Relaxed structures: Pt3PdSe8

One point defect at a time was put into a sheet of Pt3PdSe8: Se vacancy (next to 1 Pd and 2 Pt); Pd vacancy; Pt-on-Pd antisite. The perfect cell has 48 atoms. Its lattice was held, and the atoms relaxed.

A sheet of Pt3PdSe8, relaxed in HSE06:
48
Lattice="14.7498 -0.0001 0 -7.3749 12.7738 0 0 0 15.7049" pbc="T T F"
Se 1.846 1.066 6.548
Se 5.529 1.066 6.548
Se 9.221 1.066 6.548
Se 12.904 1.066 6.548
Se 0 4.258 6.546
Se 3.687 4.255 6.548
Se 7.375 4.258 6.546
Se 11.062 4.255 6.548
Se -1.841 7.453 6.548
Se 1.841 7.453 6.548
Se 5.534 7.453 6.548
Se 9.216 7.453 6.548
Se -3.687 10.645 6.546
Se 0 10.642 6.548
Se 3.688 10.645 6.546
Se 7.375 10.642 6.548
Pd 0 0 7.852
Pt 3.687 0 7.852
Pd 7.375 0 7.852
Pt 11.062 0 7.852
Pt -1.844 3.193 7.852
Pt 1.844 3.193 7.852
Pt 5.531 3.193 7.852
Pt 9.219 3.193 7.852
Pd -3.687 6.387 7.852
Pt 0 6.387 7.852
Pd 3.687 6.387 7.852
Pt 7.375 6.387 7.852
Pt -5.531 9.58 7.852
Pt -1.844 9.58 7.852
Pt 1.844 9.58 7.852
Pt 5.531 9.58 7.852
Se 0 2.132 9.157
Se 3.687 2.129 9.159
Se 7.375 2.132 9.157
Se 11.062 2.129 9.159
Se -1.841 5.321 9.157
Se 1.841 5.321 9.157
Se 5.534 5.321 9.157
Se 9.216 5.321 9.157
Se -3.687 8.519 9.157
Se 0 8.516 9.159
Se 3.687 8.519 9.157
Se 7.375 8.516 9.159
Se -5.529 11.708 9.157
Se -1.846 11.708 9.157
Se 1.846 11.708 9.157
Se 5.529 11.708 9.157

A sheet of Pt3PdSe8, relaxed in PBEsol:
48
Lattice="14.7804 -0.0001 0 -7.3901 12.8002 0 0 0 15.7049" pbc="T T F"
Se 1.849 1.067 6.557
Se 5.541 1.067 6.557
Se 9.239 1.067 6.557
Se 12.932 1.067 6.557
Se 0 4.267 6.553
Se 3.695 4.265 6.557
Se 7.39 4.267 6.553
Se 11.085 4.265 6.557
Se -1.846 7.467 6.557
Se 1.846 7.467 6.557
Se 5.544 7.467 6.557
Se 9.237 7.467 6.557
Se -3.695 10.667 6.553
Se 0 10.665 6.557
Se 3.695 10.667 6.553
Se 7.39 10.665 6.557
Pd 0 0 7.852
Pt 3.695 0 7.852
Pd 7.39 0 7.852
Pt 11.085 0 7.852
Pt -1.848 3.2 7.852
Pt 1.848 3.2 7.852
Pt 5.543 3.2 7.852
Pt 9.238 3.2 7.852
Pd -3.695 6.4 7.852
Pt 0 6.4 7.852
Pd 3.695 6.4 7.852
Pt 7.39 6.4 7.852
Pt -5.543 9.6 7.852
Pt -1.848 9.6 7.852
Pt 1.848 9.6 7.852
Pt 5.543 9.6 7.852
Se 0 2.135 9.148
Se 7.39 2.135 9.148
Se -1.846 5.333 9.148
Se 1.846 5.333 9.148
Se 5.544 5.333 9.148
Se 9.237 5.333 9.148
Se -3.695 8.535 9.148
Se 3.695 8.535 9.148
Se -5.541 11.733 9.148
Se -1.849 11.733 9.148
Se 1.849 11.733 9.148
Se 5.541 11.733 9.148
Se 3.695 2.133 9.152
Se 11.085 2.133 9.152
Se 0 8.533 9.152
Se 7.39 8.533 9.152

A sheet of Pt3PdSe8, relaxed in r2SCAN:
48
Lattice="14.7952 -0.0001 0 -7.3976 12.8131 0 0 0 15.7049" pbc="T T F"
Se 1.854 1.071 6.532
Se 5.543 1.071 6.532
Se 9.252 1.071 6.532
Se 12.941 1.071 6.532
Se 0 4.271 6.531
Se 3.699 4.265 6.532
Se 7.398 4.271 6.531
Se 11.096 4.265 6.532
Se -1.844 7.477 6.532
Se 1.844 7.477 6.532
Se 5.553 7.477 6.532
Se 9.242 7.477 6.532
Se -3.699 10.678 6.531
Se 0 10.672 6.532
Se 3.699 10.678 6.531
Se 7.398 10.672 6.532
Pd 0 0 7.852
Pt 3.699 0 7.852
Pd 7.398 0 7.852
Pt 11.096 0 7.852
Pt -1.849 3.203 7.852
Pt 1.849 3.203 7.852
Pt 5.548 3.203 7.852
Pt 9.247 3.203 7.852
Pd -3.699 6.407 7.852
Pt 0 6.407 7.852
Pd 3.699 6.407 7.852
Pt 7.398 6.406 7.852
Pt -5.548 9.61 7.852
Pt -1.849 9.61 7.852
Pt 1.849 9.61 7.852
Pt 5.548 9.61 7.852
Se 0 2.141 9.173
Se 3.699 2.135 9.174
Se 7.398 2.141 9.173
Se 11.096 2.135 9.174
Se -1.844 5.336 9.173
Se 1.844 5.336 9.173
Se 5.553 5.336 9.173
Se 9.242 5.336 9.173
Se -3.699 8.548 9.173
Se 0 8.542 9.174
Se 3.699 8.548 9.173
Se 7.398 8.542 9.174
Se -5.543 11.742 9.173
Se -1.854 11.742 9.173
Se 1.854 11.742 9.173
Se 5.543 11.742 9.173

A sheet of Pt3PdSe8, relaxed in r2SCAN+rVV10:
48
Lattice="14.7185 -0.0001 0 -7.3592 12.7466 0 0 0 15.7049" pbc="T T F"
Se 1.844 1.065 6.525
Se 5.515 1.065 6.525
Se 9.203 1.065 6.525
Se 12.874 1.065 6.525
Se 0 4.249 6.524
Se 3.68 4.244 6.525
Se 7.359 4.249 6.524
Se 11.039 4.244 6.525
Se -1.836 7.438 6.525
Se 1.836 7.438 6.525
Se 5.524 7.438 6.525
Se 9.195 7.438 6.525
Se -3.68 10.622 6.524
Se 0 10.617 6.525
Se 3.68 10.622 6.524
Se 7.359 10.617 6.525
Pd 0 0 7.852
Pt 3.68 0 7.852
Pd 7.359 0 7.852
Pt 11.039 0 7.852
Pt -1.84 3.187 7.852
Pt 1.84 3.187 7.852
Pt 5.519 3.187 7.852
Pt 9.199 3.187 7.852
Pd -3.68 6.373 7.852
Pt 0 6.373 7.852
Pd 3.68 6.373 7.852
Pt 7.359 6.373 7.852
Pt -5.519 9.56 7.852
Pt -1.84 9.56 7.852
Pt 1.84 9.56 7.852
Pt 5.519 9.56 7.852
Se 0 2.129 9.18
Se 3.68 2.124 9.181
Se 7.359 2.129 9.18
Se 11.039 2.124 9.181
Se -1.836 5.309 9.18
Se 1.836 5.309 9.18
Se 5.524 5.309 9.18
Se 9.195 5.309 9.18
Se -3.68 8.503 9.18
Se 0 8.498 9.181
Se 3.68 8.503 9.18
Se 7.359 8.498 9.181
Se -5.515 11.682 9.18
Se -1.844 11.682 9.18
Se 1.844 11.682 9.18
Se 5.515 11.682 9.18

A neutral Se vacancy (next to 1 Pd and 2 Pt) in a sheet of Pt3PdSe8, 48-atom cell, relaxed in HSE06:
47
Lattice="14.7498 -0.0001 0 -7.3749 12.7738 0 0 0 15.7049" pbc="T T F"
Se 12.903 1.066 6.549
Se 5.53 7.444 6.514
Se 1.841 7.453 6.549
Se 9.212 7.455 6.547
Se 7.38 10.65 6.514
Se 3.673 10.653 6.522
Se 1.916 1.073 6.563
Se 9.172 1.07 6.557
Se 3.716 4.191 6.563
Se 7.346 4.199 6.559
Se 0.011 4.252 6.556
Se 11.054 4.25 6.556
Se -1.841 7.462 6.556
Se -3.651 10.699 6.559
Se -0.028 10.682 6.557
Pd 0.018 0.003 7.834
Pt 11.041 0.002 7.84
Pd 3.694 6.369 7.834
Pt 7.363 6.37 7.834
Pt -5.523 9.599 7.834
Pt 1.831 9.597 7.84
Pt 5.529 9.582 7.812
Pt 3.725 0.019 7.917
Pd 7.324 0.03 7.888
Pt 1.856 3.186 7.876
Pt 5.534 3.152 7.917
Pt 9.207 3.187 7.87
Pt 12.905 3.192 7.854
Pt 0.001 6.389 7.854
Pd 11.058 6.389 7.852
Pt -1.844 9.594 7.87
Se 5.535 5.316 9.137
Se 3.692 8.519 9.124
Se 7.371 8.518 9.121
Se -5.524 11.709 9.137
Se 5.531 11.704 9.124
Se -0.001 2.124 9.157
Se 3.701 2.121 9.201
Se 7.36 2.122 9.181
Se 11.058 2.124 9.159
Se -1.845 5.323 9.153
Se 1.848 5.326 9.157
Se 9.206 5.326 9.155
Se -3.697 8.525 9.155
Se 0.003 8.522 9.159
Se -1.845 11.726 9.181
Se 1.878 11.69 9.174

A neutral Se vacancy (next to 1 Pd and 2 Pt) in a sheet of Pt3PdSe8, 48-atom cell, relaxed in PBEsol:
47
Lattice="14.7804 -0.0001 0 -7.3901 12.8002 0 0 0 15.7049" pbc="T T F"
Se 5.54 7.457 6.523
Se 3.681 10.675 6.526
Se 7.398 10.674 6.523
Se 1.923 1.071 6.579
Se 9.185 1.072 6.563
Se 12.93 1.067 6.559
Se 3.729 4.199 6.579
Se 7.358 4.202 6.567
Se 0.012 4.26 6.565
Se 11.077 4.261 6.565
Se -1.846 7.477 6.565
Se 1.846 7.469 6.559
Se 9.233 7.469 6.555
Se -3.655 10.727 6.567
Se -0.031 10.709 6.563
Pd 0.02 0.003 7.836
Pt 11.061 0.002 7.839
Pd 3.703 6.381 7.836
Pt 7.377 6.38 7.833
Pt -5.532 9.622 7.833
Pt 1.834 9.62 7.839
Pt 5.541 9.601 7.81
Pt 3.742 0.026 7.919
Pd 7.34 0.029 7.886
Pt 5.544 3.147 7.919
Pt 1.861 3.192 7.881
Pt 9.227 3.193 7.87
Pt 12.932 3.198 7.855
Pt 0.001 6.402 7.855
Pd 11.081 6.402 7.852
Pt -1.847 9.613 7.87
Se -1.849 5.334 9.145
Se 5.544 5.335 9.13
Se 9.227 5.335 9.145
Se -3.702 8.542 9.145
Se 3.697 8.538 9.112
Se 7.387 8.535 9.11
Se -5.543 11.731 9.13
Se 1.86 11.726 9.147
Se 5.539 11.729 9.112
Se -0.001 2.127 9.15
Se 3.712 2.124 9.198
Se 7.376 2.119 9.174
Se 11.081 2.128 9.152
Se 1.853 5.337 9.15
Se 0.003 8.539 9.152
Se -1.842 11.753 9.174

A neutral Se vacancy (next to 1 Pd and 2 Pt) in a sheet of Pt3PdSe8, 48-atom cell, relaxed in r2SCAN:
47
Lattice="14.7952 -0.0001 0 -7.3976 12.8131 0 0 0 15.7049" pbc="T T F"
Se 1.922 1.075 6.547
Se 9.204 1.074 6.537
Se 12.939 1.07 6.533
Se 3.729 4.204 6.547
Se 7.369 4.214 6.542
Se 0.009 4.266 6.54
Se 11.089 4.262 6.539
Se -1.845 7.485 6.539
Se 1.844 7.479 6.533
Se 5.55 7.468 6.502
Se 9.239 7.479 6.531
Se -3.664 10.731 6.542
Se -0.027 10.711 6.537
Se 3.686 10.685 6.508
Se 7.404 10.679 6.502
Pd 0.018 0.002 7.837
Pt 11.075 0.002 7.841
Pd 3.706 6.39 7.837
Pt 7.386 6.389 7.836
Pt -5.539 9.629 7.836
Pt 1.837 9.628 7.841
Pt 5.546 9.611 7.817
Pt 3.733 0.019 7.915
Pd 7.354 0.025 7.885
Pt 1.862 3.196 7.874
Pt 5.549 3.164 7.915
Pt 9.236 3.196 7.866
Pt 12.945 3.201 7.854
Pt 0.001 6.408 7.854
Pd 11.093 6.408 7.852
Pt -1.849 9.623 7.866
Se 3.701 8.55 9.143
Se 7.395 8.544 9.14
Se 5.543 11.739 9.143
Se 0 2.135 9.173
Se 3.717 2.125 9.206
Se 7.379 2.127 9.188
Se 11.091 2.131 9.173
Se -1.847 5.337 9.17
Se 1.85 5.339 9.173
Se 5.555 5.342 9.16
Se 9.233 5.337 9.171
Se 0.002 8.549 9.173
Se -3.704 8.555 9.171
Se -5.548 11.738 9.16
Se 1.877 11.729 9.182
Se -1.851 11.766 9.188

A neutral Pd vacancy in a sheet of Pt3PdSe8, 48-atom cell, relaxed in HSE06:
47
Lattice="14.7498 -0.0001 0 -7.3749 12.7738 0 0 0 15.7049" pbc="T T F"
Se 2.174 1.26 6.043
Se -0.097 4.331 6.449
Se -3.678 10.533 6.449
Se 5.519 1.031 6.491
Se 3.648 4.272 6.491
Se 10.989 4.284 6.549
Se 9.2 7.383 6.549
Se -1.84 7.459 6.522
Se 9.32 1.058 6.625
Se 7.346 4.247 6.555
Se 1.872 7.506 6.569
Se 5.572 7.55 6.625
Se 0.056 10.65 6.569
Se 3.813 10.722 6.746
Se 13.211 1.038 6.971
Se 7.5 10.93 6.971
Pt 1.765 3.136 7.627
Pt -3.781 12.742 7.627
Pt 5.474 3.166 7.795
Pt 0.003 6.414 7.823
Pt -1.824 9.577 7.823
Pd 7.37 0.003 7.856
Pt 9.189 3.202 7.889
Pt 12.831 3.318 7.856
Pd 3.683 6.39 7.856
Pt 7.363 6.365 7.889
Pd 11.058 6.39 7.856
Pt 9.284 9.461 7.856
Pt 1.892 9.613 7.917
Pt 11.146 0.037 8.085
Pt 5.601 9.643 8.085
Se -0.135 1.849 8.742
Se -5.845 11.741 8.742
Se 3.553 2.057 8.966
Se 7.309 2.129 9.143
Se 1.794 5.229 9.087
Se 5.494 5.274 9.143
Se -1.954 11.721 9.087
Se 9.205 5.32 9.19
Se -1.835 5.396 9.163
Se -3.623 8.495 9.163
Se 0.02 8.532 9.157
Se 3.718 8.507 9.221
Se 1.847 11.748 9.221
Se 11.043 2.246 9.263
Se 7.463 8.449 9.263
Se 5.192 11.519 9.669

A neutral Pd vacancy in a sheet of Pt3PdSe8, 48-atom cell, relaxed in PBEsol:
47
Lattice="14.7804 -0.0001 0 -7.3901 12.8002 0 0 0 15.7049" pbc="T T F"
Se 2.179 1.263 6.052
Se 5.529 1.038 6.499
Se -0.095 4.328 6.459
Se 3.659 4.278 6.499
Se -1.845 7.474 6.531
Se -3.695 10.562 6.459
Se 9.35 1.055 6.641
Se 7.365 4.258 6.57
Se 11.018 4.29 6.562
Se 9.22 7.405 6.562
Se 1.878 7.517 6.577
Se 5.584 7.578 6.641
Se 0.054 10.676 6.577
Se 3.815 10.742 6.739
Se 13.224 1.014 6.961
Se 7.486 10.953 6.961
Pt 1.763 3.132 7.633
Pt -3.801 12.769 7.633
Pt 5.486 3.173 7.8
Pt 0.002 6.422 7.819
Pt -1.832 9.599 7.819
Pd 7.386 0.003 7.856
Pt 9.213 3.207 7.893
Pt 12.869 3.306 7.856
Pd 3.69 6.403 7.856
Pt 7.379 6.383 7.893
Pd 11.081 6.403 7.856
Pt 9.293 9.5 7.856
Pt 1.895 9.633 7.912
Pt 11.182 0.037 8.079
Pt 5.618 9.673 8.079
Se -0.105 1.852 8.751
Se -5.843 11.792 8.751
Se 3.566 2.064 8.973
Se 7.327 2.13 9.135
Se 1.797 5.228 9.071
Se 5.503 5.288 9.135
Se 0.016 8.548 9.142
Se -1.969 11.751 9.071
Se 9.226 5.332 9.181
Se -1.839 5.4 9.151
Se -3.637 8.516 9.151
Se 3.722 8.528 9.213
Se 1.852 11.768 9.213
Se 11.076 2.244 9.254
Se 7.476 8.478 9.254
Se 5.202 11.542 9.66

A neutral Pd vacancy in a sheet of Pt3PdSe8, 48-atom cell, relaxed in r2SCAN:
47
Lattice="14.7952 -0.0001 0 -7.3976 12.8131 0 0 0 15.7049" pbc="T T F"
Se 2.173 1.26 6.023
Se -0.097 4.34 6.428
Se -3.692 10.567 6.428
Se 5.541 1.041 6.47
Se 3.667 4.286 6.47
Se 7.372 4.262 6.548
Se 11.022 4.293 6.537
Se 9.224 7.407 6.537
Se -1.842 7.484 6.503
Se 9.362 1.061 6.618
Se 1.879 7.529 6.55
Se 5.596 7.585 6.618
Se 0.057 10.684 6.55
Se 3.825 10.756 6.734
Se 13.234 1.036 6.961
Se 7.51 10.951 6.961
Pt 1.769 3.14 7.617
Pt -3.799 12.783 7.617
Pt 5.493 3.177 7.796
Pt 0.003 6.432 7.816
Pt -1.831 9.608 7.816
Pd 7.393 0.003 7.856
Pt 9.219 3.211 7.896
Pt 12.872 3.326 7.856
Pd 3.694 6.409 7.856
Pt 7.385 6.387 7.896
Pd 11.092 6.409 7.856
Pt 9.311 9.493 7.856
Pt 1.896 9.642 7.916
Pt 11.187 0.035 8.095
Pt 5.62 9.679 8.095
Se -0.122 1.868 8.751
Se -5.846 11.782 8.751
Se 3.564 2.063 8.978
Se 1.793 5.233 9.094
Se -1.974 11.757 9.094
Se 7.331 2.134 9.162
Se 5.509 5.29 9.162
Se 9.23 5.334 9.21
Se -1.836 5.411 9.175
Se -3.634 8.526 9.175
Se 3.721 8.532 9.242
Se 0.016 8.557 9.165
Se 1.847 11.778 9.242
Se 11.081 2.252 9.284
Se 7.486 8.478 9.284
Se 5.215 11.558 9.689

A neutral Pt-on-Pd antisite in a sheet of Pt3PdSe8, 48-atom cell, relaxed in HSE06:
48
Lattice="14.7498 -0.0001 0 -7.3749 12.7738 0 0 0 15.7049" pbc="T T F"
Se 1.846 1.066 6.547
Se 5.531 1.066 6.548
Se 9.219 1.066 6.548
Se 12.904 1.066 6.547
Se 0 4.258 6.546
Se 3.688 4.257 6.548
Se 7.375 4.258 6.546
Se 11.061 4.257 6.548
Se -1.841 7.453 6.548
Se 1.841 7.453 6.548
Se 5.533 7.451 6.548
Se 9.217 7.451 6.548
Se -3.688 10.645 6.546
Se 0 10.642 6.548
Se 3.688 10.645 6.546
Se 7.375 10.642 6.547
Pt 0 0 7.852
Pt 3.689 0 7.852
Pd 7.375 0 7.852
Pt 11.061 0 7.852
Pt -1.844 3.195 7.852
Pt 1.845 3.195 7.852
Pt 5.531 3.193 7.853
Pt 9.219 3.193 7.853
Pd -3.687 6.387 7.852
Pt 0 6.387 7.852
Pd 3.687 6.387 7.852
Pt 7.375 6.387 7.853
Pt -5.53 9.579 7.852
Pt -1.844 9.58 7.852
Pt 1.844 9.58 7.852
Pt 5.53 9.579 7.852
Se 0 2.132 9.158
Se 3.687 2.129 9.159
Se 7.375 2.132 9.157
Se 11.063 2.129 9.159
Se -1.842 5.323 9.157
Se 1.842 5.323 9.157
Se 5.534 5.321 9.157
Se 9.216 5.321 9.157
Se -3.686 8.517 9.157
Se 0 8.516 9.159
Se 3.687 8.517 9.157
Se 7.375 8.516 9.159
Se -5.529 11.708 9.158
Se -1.844 11.708 9.157
Se 1.844 11.708 9.157
Se 5.529 11.708 9.158

A neutral Pt-on-Pd antisite in a sheet of Pt3PdSe8, 48-atom cell, relaxed in PBEsol:
48
Lattice="14.7804 -0.0001 0 -7.3901 12.8002 0 0 0 15.7049" pbc="T T F"
Se 1.85 1.068 6.555
Se 5.544 1.067 6.557
Se 9.237 1.067 6.557
Se 12.93 1.068 6.555
Se 0 4.267 6.554
Se 3.696 4.267 6.557
Se 7.39 4.267 6.553
Se 11.084 4.267 6.557
Se -1.846 7.468 6.557
Se 1.846 7.468 6.557
Se 5.543 7.466 6.557
Se 9.238 7.466 6.557
Se -3.695 10.667 6.554
Se 0 10.665 6.557
Se 3.695 10.667 6.554
Se 7.39 10.664 6.555
Pt 0 0 7.852
Pt 3.697 0 7.852
Pd 7.39 0 7.852
Pt 11.083 0 7.852
Pt -1.849 3.202 7.852
Pt 1.849 3.202 7.852
Pt 5.543 3.2 7.852
Pt 9.238 3.2 7.852
Pd -3.695 6.4 7.852
Pt 0 6.4 7.853
Pd 3.695 6.4 7.852
Pt 7.39 6.4 7.852
Pt -5.542 9.598 7.852
Pt -1.847 9.6 7.853
Pt 1.847 9.6 7.853
Pt 5.542 9.598 7.852
Se 0 2.136 9.15
Se 7.39 2.135 9.148
Se -1.847 5.335 9.148
Se 1.848 5.334 9.148
Se 5.544 5.333 9.148
Se 9.236 5.333 9.148
Se -3.694 8.533 9.148
Se 3.694 8.533 9.148
Se -5.54 11.732 9.15
Se -1.847 11.733 9.148
Se 1.847 11.733 9.148
Se 5.54 11.732 9.15
Se 3.695 2.133 9.151
Se 11.085 2.133 9.151
Se 0 8.533 9.152
Se 7.39 8.533 9.151

A neutral Pt-on-Pd antisite in a sheet of Pt3PdSe8, 48-atom cell, relaxed in r2SCAN:
48
Lattice="14.7952 -0.0001 0 -7.3976 12.8131 0 0 0 15.7049" pbc="T T F"
Se 1.852 1.069 6.533
Se 5.545 1.07 6.532
Se 9.25 1.07 6.532
Se 12.944 1.069 6.533
Se 0 4.271 6.531
Se 3.7 4.267 6.532
Se 7.398 4.271 6.531
Se 11.096 4.267 6.532
Se -1.844 7.477 6.532
Se 1.844 7.477 6.532
Se 5.552 7.476 6.532
Se 9.243 7.476 6.532
Se -3.699 10.678 6.531
Se 0 10.672 6.532
Se 3.699 10.678 6.531
Se 7.398 10.675 6.533
Pt 0 0 7.852
Pt 3.7 0 7.852
Pd 7.398 0 7.852
Pt 11.095 0 7.852
Pt -1.85 3.204 7.852
Pt 1.85 3.204 7.852
Pt 5.548 3.203 7.852
Pt 9.247 3.203 7.852
Pd -3.699 6.407 7.852
Pt 0 6.406 7.853
Pd 3.699 6.407 7.852
Pt 7.398 6.407 7.852
Pt -5.548 9.609 7.852
Pt -1.849 9.61 7.853
Pt 1.85 9.61 7.853
Pt 5.548 9.609 7.852
Se 0 2.138 9.172
Se 3.699 2.135 9.174
Se 7.398 2.141 9.173
Se 11.097 2.135 9.174
Se -1.845 5.337 9.173
Se 1.846 5.337 9.173
Se 5.553 5.336 9.173
Se 9.242 5.336 9.173
Se -3.698 8.546 9.173
Se 0 8.542 9.174
Se 3.698 8.546 9.173
Se 7.398 8.542 9.174
Se -5.546 11.744 9.172
Se -1.853 11.743 9.173
Se 1.853 11.743 9.173
Se 5.546 11.744 9.172

A neutral Pt-on-Pd antisite in a sheet of Pt3PdSe8, 48-atom cell, relaxed in r2SCAN+rVV10:
48
Lattice="14.7185 -0.0001 0 -7.3592 12.7466 0 0 0 15.7049" pbc="T T F"
Se 1.842 1.064 6.526
Se 5.517 1.065 6.525
Se 9.201 1.065 6.525
Se 12.876 1.064 6.526
Se 0 4.249 6.524
Se 3.681 4.246 6.525
Se 7.359 4.249 6.524
Se 11.038 4.246 6.525
Se -1.835 7.438 6.525
Se 1.835 7.438 6.525
Se 5.523 7.436 6.525
Se 9.196 7.436 6.525
Se -3.68 10.622 6.524
Se 0 10.617 6.525
Se 3.68 10.622 6.524
Se 7.359 10.619 6.526
Pt 0 0 7.852
Pt 3.681 0 7.852
Pd 7.359 0 7.852
Pt 11.037 0 7.852
Pt -1.841 3.188 7.852
Pt 1.841 3.188 7.852
Pt 5.52 3.187 7.852
Pt 9.199 3.187 7.852
Pd -3.68 6.373 7.852
Pt 0 6.373 7.853
Pd 3.68 6.373 7.852
Pt 7.359 6.373 7.852
Pt -5.518 9.558 7.852
Pt -1.84 9.56 7.853
Pt 1.84 9.56 7.853
Pt 5.519 9.558 7.852
Se 0 2.127 9.179
Se 3.68 2.124 9.181
Se 7.359 2.129 9.18
Se 11.039 2.124 9.181
Se -1.837 5.31 9.18
Se 1.837 5.31 9.18
Se 5.524 5.309 9.18
Se 9.195 5.309 9.18
Se -3.679 8.501 9.18
Se 0 8.498 9.181
Se 3.679 8.501 9.18
Se 7.359 8.498 9.181
Se -5.517 11.683 9.179
Se -1.842 11.682 9.18
Se 1.842 11.682 9.18
Se 5.517 11.683 9.179
